SrCo2Sn2 (I4/mmm)

This crystal was derived from BaIr2Sn2 (I4/mmm) by replacing Ir by Co, then replacing Ba by Sr.

Method
The geometry is from r2SCAN (our DFT code, 500 eV cutoff) under symmetry constraints. Single-point runs followed with PBEsol+SOC (VASP). Values from the hybrid HSE06 (our DFT code) and PBEsol (our DFT code) follow a separate relaxation.

Computing times, on virtual CPUs of a shared AMD EPYC server
Method | k-points | One run
r2SCAN (our DFT code) | 9×9×9 | 50 s on 1 CPU
PBEsol (our DFT code) | 9×9×9 | 36 s on 1 CPU
PBEsol+SOC (VASP) | 9×9×9 | not given
MS-PBEl (VASP) | 9×9×9 | not given
r2SCAN+rVV10 (our DFT code) | 9×9×9 | 53 s on 2 CPUs
HISS (our DFT code) | 7×7×7 | 51 s on 4 CPUs
HSE06 (our DFT code) | 7×7×7 | 52 s on 4 CPUs
PBEsol+DMFT (w2dynamics) | 10×10×10 | not given
One run is the wall time to compute the 5-atom cell from scratch, at fixed geometry with those k-points, plus any analysis of its bands, orbitals and charges, which differs between methods. DMFT's k-points and times are for primitive cells, which can have fewer atoms, and one run covers its bands and all the iterations of its loop.

The properties listed below are for a state with no moment on Co. HSE06 tends to make a metal's bands too wide and its moments too large, so a GGA is often nearer to measurement. The density of states is a broadened average over interpolated bands, and can be 20% or more from the value at the Fermi level itself.

Structure
The crystal is tetragonal (I4/mmm). Its primitive cell in extended XYZ format, in Å:
5
Lattice="0 -4.2918 0 -4.2918 0 0 2.1459 -2.1459 -5.683" pbc="T T T"
Sn -2.146 -2.146 -1.566
Sn 0 -4.292 -4.117
Sr 0 0 0
Co -2.146 -4.292 -2.842
Co 0 -2.146 -2.842

Stability
At 0 K, r2SCAN finds no imaginary vibration at the zone centre.

Properties
Property | Method and value
Formation energy (eV/atom) | r2SCAN gives −0.102, HSE06 gives 0.044, PBEsol gives −0.214
Volume per atom (Å³) | r2SCAN gives 20.94, HSE06 gives 20.75, PBEsol gives 20.39
Bulk modulus (GPa) | PBEsol gives 78
Density of states at E_F (states/eV per atom) | r2SCAN gives 0.57, HSE06 gives 0.26, PBEsol gives 0.75, PBEsol+SOC gives 0.79
Shear modulus (GPa) | PBEsol gives 34
Debye temperature from elasticity (K) | PBEsol gives 266
Highest phonon at Γ (cm⁻¹) | r2SCAN gives 247, HSE06 gives 257, PBEsol gives 249

It has no band gap in r2SCAN, and the states at the Fermi level are mainly Co d. It has none in HISS or HSE06 either. Dynamical mean-field theory (PBEsol+DMFT in w2dynamics; U = 7.3 eV and J = 0.88 eV on Co d) describes the paramagnet at 600 K. Such results depend on U and J. The paramagnet is a Fermi liquid. It has a mass enhancement of 1.5 and no large unscreened d moment.